Relaxed structures: Lu2Pd2In

The amount of Cu in Lu2Pd2In was varied, by putting it in place of one Pd atom in cells of 20 and 10 atoms. In each cell the atoms and the lattice relaxed.

Lu2Pd2In (P4/mbm), relaxed in PBEsol (VASP):
{"group": "P4/mbm", "cell": {"a": 7.547, "c": 3.574}, "sites": [["In", "2a", 0, 0, 0], ["Lu", "4h", 0.1713, 0.6713, 0.5], ["Pd", "4g", 0.1289, 0.3711, 0]]}

Cu substituting for Pd in Lu2Pd2In (P4/mbm), 12.5% Cu, relaxed in PBEsol (VASP):
{"group": "Amm2", "cell": {"a": 7.132, "b": 10.662, "c": 10.646}, "sites": [["Cu", "2a", 0, 0, 0.6248], ["In", "4d", 0, 0.2475, 0.7486], ["In", "4e", 0.5, 0.2494, 0.7497], ["Lu", "4c", 0.2484, 0, 0.1724], ["Lu", "4c", 0.2494, 0, 0.8285], ["Lu", "8f", 0.2508, 0.1716, 0.4991], ["Pd", "2a", 0, 0, 0.3788], ["Pd", "2b", 0.5, 0, 0.3708], ["Pd", "2b", 0.5, 0, 0.629], ["Pd", "4d", 0, 0.1292, 0.0007], ["Pd", "4e", 0.5, 0.1285, 0.0001]]}

Cu substituting for Pd in Lu2Pd2In (P4/mbm), 25% Cu, relaxed in PBEsol (VASP):
10
Lattice="0 0 3.5545 7.522 0.0119 0 0.0119 7.522 0" pbc="T T T"
In 0.01 0.036 0
Pd 4.737 0.972 0
Cu 0.944 2.823 0
In 3.731 3.757 0
Pd 6.612 4.688 0
Pd 2.807 6.552 0
Lu 2.472 1.295 1.777
Lu 6.227 2.49 1.777
Lu 1.288 5.062 1.777
Lu 5.074 6.227 1.777

Cu substituting for Pd in Lu2Pd2In (P4/mbm), 25% Cu, relaxed in r2SCAN (GPAW):
10
Lattice="0 0 3.5828 7.5789 0.006 0 0.006 7.5789 0" pbc="T T T"
In 0.012 0.039 0
Pd 4.775 0.977 0
Cu 0.948 2.845 0
In 3.753 3.78 0
Pd 6.658 4.719 0
Pd 2.822 6.597 0
Lu 2.487 1.306 1.791
Lu 6.275 2.504 1.791
Lu 1.294 5.096 1.791
Lu 5.108 6.269 1.791
